Computed properties of CoNi2Au6Ga6 (R3)

This crystal was built from CoAu2In2 (P3m1; itself made from Au3In2 by substitution) by replacing In by Ga, then replacing 66.7% of the Co by Ni in an ordered pattern.

Structure relaxed by r2SCAN in our DFT code. Also run on that structure: the hybrid HSE06 (our DFT code). Relaxed separately: PBEsol (our DFT code).

Computing times, on virtual CPUs of a shared AMD EPYC server
Method | k-points | One run
r2SCAN (our DFT code) | 6×6×6 | 4.3 min on 1 CPU
r2SCAN (VASP) | 6×6×6 | not given
PBEsol (our DFT code) | 6×6×6 | 3.1 min on 1 CPU
r2SCAN (our DFT code, second run) | 6×6×6 | 3.2 min on 1 CPU
HSE06 (our DFT code) | 6×6×6 | 2.2 min on 16 CPUs
HISS (our DFT code) | 6×6×6 | 3 min on 16 CPUs
One run is the wall time to compute the 15-atom cell from scratch, at fixed geometry with those k-points, plus any analysis of its bands, orbitals and charges, which differs between methods.

The properties listed below are for a state with no moment on Co or Ni. HSE06 tends to make a metal's bands too wide and its moments too large, so a GGA is often nearer to measurement. The density of states is a broadened average over interpolated bands, and can be 20% or more from the value at the Fermi level itself.

Formation energy (eV/atom): r2SCAN gives −0.101, PBEsol gives −0.143
Volume per atom (Å³): r2SCAN gives 16.58, PBEsol gives 16.29
Density of states within 0.4 eV of E_F (states/eV per atom): r2SCAN gives 0.47, HSE06 gives 0.35, PBEsol gives 0.50

It has no band gap in r2SCAN. It has none in HSE06 or HISS either.

At 0 K, the machine-learned potential PET-OMat-S finds no imaginary vibration at the zone centre. Its r2SCAN energy of mixing from CoAu2Ga2 and NiAu2Ga2 in the P3m1 structure is +13 meV/atom.

The crystal is trigonal (R3). Its primitive cell in fractional coordinates:
a, b, c = 6.791, 6.791, 6.791 Å; α, β, γ = 65.66°, 65.66°, 65.66°
Ni 0.0736 0.407 0.7403
Ni 0.3997 0.7331 0.0664
Co 0.7169 0.0502 0.3835
Ga 0.4451 0.104 0.7631
Ga 0.7706 0.4297 0.1117
Ga 0.0964 0.7784 0.4373
Ga 0.2213 0.5546 0.8879
Ga 0.5478 0.8812 0.2145
Ga 0.8659 0.1993 0.5326
Au 0.6094 0.2594 0.9295
Au 0.9261 0.5961 0.2761
Au 0.2628 0.9428 0.5927
Au 0.0293 0.0209 0.0141
Au 0.3474 0.3626 0.3542
Au 0.6876 0.6808 0.696